Relaxed structures: BaSrTi2O6

In BaSrTi2O6, every Sr atom was replaced by Ca, Sn or Pb. Each began in the structure of BaSrTi2O6, and the atoms and the lattice relaxed within its symmetry.

BaCaTi2O6 (Amm2), held on the lattice of BaSrTi2O6, relaxed in PBEsol (VASP):
{"group": "Amm2", "cell": {"a": 7.856, "b": 5.594, "c": 5.606}, "sites": [["Ba", "2a", 0, 0, 0.0003], ["Ca", "2b", 0.5, 0, 0.044], ["O", "2a", 0, 0, 0.49], ["O", "2b", 0.5, 0, 0.4712], ["O", "8f", 0.263, 0.2492, 0.2319], ["Ti", "4c", 0.2579, 0, 0.5132]]}
